Relaxed structures: InSb

Biaxial strain was applied to InSb in the (010) plane. Positive strain is tensile. The atoms and the rest of the lattice relaxed, so that the only stress is the imposed one.

InSb (Cmcm), relaxed in r2SCAN (VASP):
{"group": "Cmcm", "cell": {"a": 6.079, "b": 6.165, "c": 18.415}, "sites": [["In", "4c", 0, 0.0554, 0.75], ["In", "8f", 0, 0.4536, 0.5893], ["Sb", "4c", 0, 0.449, 0.25], ["Sb", "8f", 0, 0.0471, 0.0759]]}

InSb (Cmcm), -1% biaxial strain in the (010) plane, relaxed in r2SCAN (VASP):
{"group": "Cmcm", "cell": {"a": 6.017, "b": 6.201, "c": 18.229}, "sites": [["In", "4c", 0, 0.0619, 0.75], ["In", "8f", 0, 0.4469, 0.5889], ["Sb", "4c", 0, 0.4437, 0.25], ["Sb", "8f", 0, 0.0531, 0.0762]]}

InSb (Cmcm), -1% biaxial strain in the (010) plane, relaxed in PBEsol (VASP):
{"group": "Cmcm", "cell": {"a": 5.962, "b": 6.282, "c": 17.101}, "sites": [["In", "4c", 0, 0.0695, 0.75], ["In", "8f", 0, 0.3916, 0.586], ["Sb", "4c", 0, 0.4335, 0.25], ["Sb", "8f", 0, 0.1107, 0.0767]]}

InSb (Cmcm), -0.5% biaxial strain in the (010) plane, relaxed in r2SCAN (VASP):
{"group": "Cmcm", "cell": {"a": 6.047, "b": 6.182, "c": 18.321}, "sites": [["In", "4c", 0, 0.0588, 0.75], ["In", "8f", 0, 0.4502, 0.5891], ["Sb", "4c", 0, 0.4461, 0.25], ["Sb", "8f", 0, 0.0502, 0.076]]}

InSb (Cmcm), -0.5% biaxial strain in the (010) plane, relaxed in PBEsol (VASP):
{"group": "Cmcm", "cell": {"a": 5.992, "b": 6.254, "c": 17.187}, "sites": [["In", "4c", 0, 0.0669, 0.75], ["In", "8f", 0, 0.3939, 0.5861], ["Sb", "4c", 0, 0.4358, 0.25], ["Sb", "8f", 0, 0.1085, 0.0766]]}

InSb (Cmcm), +0.5% biaxial strain in the (010) plane, relaxed in r2SCAN (VASP):
{"group": "Cmcm", "cell": {"a": 6.108, "b": 6.148, "c": 18.505}, "sites": [["In", "4c", 0, 0.0508, 0.75], ["In", "8f", 0, 0.4563, 0.5896], ["Sb", "4c", 0, 0.4528, 0.25], ["Sb", "8f", 0, 0.0445, 0.0758]]}

InSb (Cmcm), +0.5% biaxial strain in the (010) plane, relaxed in PBEsol (VASP):
{"group": "Cmcm", "cell": {"a": 6.052, "b": 6.222, "c": 17.36}, "sites": [["In", "4c", 0, 0.0616, 0.75], ["In", "8f", 0, 0.3983, 0.5862], ["Sb", "4c", 0, 0.44, 0.25], ["Sb", "8f", 0, 0.1043, 0.0763]]}

InSb (Cmcm), +1% biaxial strain in the (010) plane, relaxed in r2SCAN (VASP):
{"group": "Cmcm", "cell": {"a": 6.138, "b": 6.13, "c": 18.597}, "sites": [["In", "4c", 0, 0.0465, 0.75], ["In", "8f", 0, 0.4592, 0.59], ["Sb", "4c", 0, 0.4568, 0.25], ["Sb", "8f", 0, 0.0415, 0.0756]]}

InSb (Cmcm), +1% biaxial strain in the (010) plane, relaxed in PBEsol (VASP):
{"group": "Cmcm", "cell": {"a": 6.082, "b": 6.209, "c": 17.446}, "sites": [["In", "4c", 0, 0.0585, 0.75], ["In", "8f", 0, 0.4001, 0.5862], ["Sb", "4c", 0, 0.4424, 0.25], ["Sb", "8f", 0, 0.1024, 0.0761]]}

InSb (Cmcm), +1% biaxial strain in the (010) plane, other dimensions held, relaxed in r2SCAN (VASP):
{"group": "Cmcm", "cell": {"a": 6.138, "b": 6.166, "c": 18.597}, "sites": [["In", "4c", 0, 0.0458, 0.75], ["In", "8f", 0, 0.4574, 0.5899], ["Sb", "4c", 0, 0.4577, 0.25], ["Sb", "8f", 0, 0.0433, 0.0755]]}

InSb (Cmcm), +1% biaxial strain in the (010) plane, other dimensions held, relaxed in PBEsol (VASP):
{"group": "Cmcm", "cell": {"a": 6.082, "b": 6.236, "c": 17.446}, "sites": [["In", "4c", 0, 0.0584, 0.75], ["In", "8f", 0, 0.3998, 0.5862], ["Sb", "4c", 0, 0.4427, 0.25], ["Sb", "8f", 0, 0.1029, 0.076]]}
